Relaxed structures: Ba2FeMoO6

Biaxial strain was applied to Ba2FeMoO6 in the (110) plane. Positive strain is tensile. The atoms and the rest of the lattice relaxed, so that the only stress is the imposed one.

Ba2FeMoO6 (Fm-3m), -0.8% biaxial strain in the (110) plane, spin-polarized, relaxed in r2SCAN (VASP):
{"group": "Immm", "cell": {"a": 5.66, "b": 5.737, "c": 8.004}, "sites": [["Ba", "4j", 0, 0.5, 0.2505], ["Fe", "2a", 0, 0, 0], ["Mo", "2c", 0, 0, 0.5], ["O", "4i", 0, 0, 0.2566], ["O", "8n", 0.243, 0.2418, 0.5]]}

Ba2FeMoO6 (Fm-3m), -0.8% biaxial strain in the (110) plane, spin-polarized, relaxed in PBEsol (VASP):
{"group": "Immm", "cell": {"a": 5.623, "b": 5.702, "c": 7.952}, "sites": [["Ba", "4j", 0, 0.5, 0.2506], ["Fe", "2a", 0, 0, 0], ["Mo", "2c", 0, 0, 0.5], ["O", "4i", 0, 0, 0.2566], ["O", "8n", 0.2431, 0.2417, 0.5]]}

Ba2FeMoO6 (Fm-3m), -1.6% biaxial strain in the (110) plane, spin-polarized, relaxed in r2SCAN (VASP):
{"group": "Immm", "cell": {"a": 5.614, "b": 5.771, "c": 7.939}, "sites": [["Ba", "4j", 0, 0.5, 0.2511], ["Fe", "2a", 0, 0, 0], ["Mo", "2c", 0, 0, 0.5], ["O", "4i", 0, 0, 0.2556], ["O", "8n", 0.2436, 0.2412, 0.5]]}

Ba2FeMoO6 (Fm-3m), -1.6% biaxial strain in the (110) plane, spin-polarized, relaxed in PBEsol (VASP):
{"group": "Immm", "cell": {"a": 5.577, "b": 5.737, "c": 7.887}, "sites": [["Ba", "4j", 0, 0.5, 0.2513], ["Fe", "2a", 0, 0, 0], ["Mo", "2c", 0, 0, 0.5], ["O", "4i", 0, 0, 0.2556], ["O", "8n", 0.2438, 0.241, 0.5]]}

Ba2FeMoO6 (Fm-3m), -2.4% biaxial strain in the (110) plane, spin-polarized, relaxed in r2SCAN (VASP):
{"group": "Immm", "cell": {"a": 5.568, "b": 5.806, "c": 7.875}, "sites": [["Ba", "4j", 0, 0.5, 0.2517], ["Fe", "2a", 0, 0, 0], ["Mo", "2c", 0, 0, 0.5], ["O", "4i", 0, 0, 0.2547], ["O", "8n", 0.2443, 0.2405, 0.5]]}

Ba2FeMoO6 (Fm-3m), -2.4% biaxial strain in the (110) plane, spin-polarized, relaxed in PBEsol (VASP):
{"group": "Immm", "cell": {"a": 5.532, "b": 5.774, "c": 7.823}, "sites": [["Ba", "4j", 0, 0.5, 0.252], ["Fe", "2a", 0, 0, 0], ["Mo", "2c", 0, 0, 0.5], ["O", "4i", 0, 0, 0.2547], ["O", "8n", 0.2446, 0.2402, 0.5]]}

Ba2FeMoO6 (Fm-3m), -2.4% biaxial strain in the (110) plane, other dimensions held, spin-polarized, relaxed in r2SCAN (VASP):
{"group": "Immm", "cell": {"a": 5.568, "b": 5.705, "c": 7.875}, "sites": [["Ba", "4j", 0, 0.5, 0.251], ["Fe", "2a", 0, 0, 0], ["Mo", "2c", 0, 0, 0.5], ["O", "4i", 0, 0, 0.255], ["O", "8n", 0.2445, 0.2425, 0.5]]}

Ba2FeMoO6 (Fm-3m), -2.4% biaxial strain in the (110) plane, other dimensions held, spin-polarized, relaxed in PBEsol (VASP):
{"group": "Immm", "cell": {"a": 5.532, "b": 5.668, "c": 7.823}, "sites": [["Ba", "4j", 0, 0.5, 0.2512], ["Fe", "2a", 0, 0, 0], ["Mo", "2c", 0, 0, 0.5], ["O", "4i", 0, 0, 0.2549], ["O", "8n", 0.2448, 0.2423, 0.5]]}
